Relaxed structures: Mo

In pure Mo, one Mo atom in 32 was replaced by Cr or Ni. All runs used one cell of 32 atoms, in which the atoms and the lattice relaxed.

Cr substituting for Mo in Mo (Im-3m), 1 in 32, relaxed in PBE:
{"group": "Fm-3m", "cell": {"a": 12.612}, "sites": [["Cr", "4a", 0, 0, 0], ["Mo", "4b", 0, 0, 0.5], ["Mo", "8c", 0.25, 0.25, 0.25], ["Mo", "24d", 0, 0.25, 0.25], ["Mo", "24e", 0, 0, 0.2486], ["Mo", "32f", 0.1239, 0.1239, 0.1239], ["Mo", "32f", 0.1252, 0.1252, 0.3748]]}
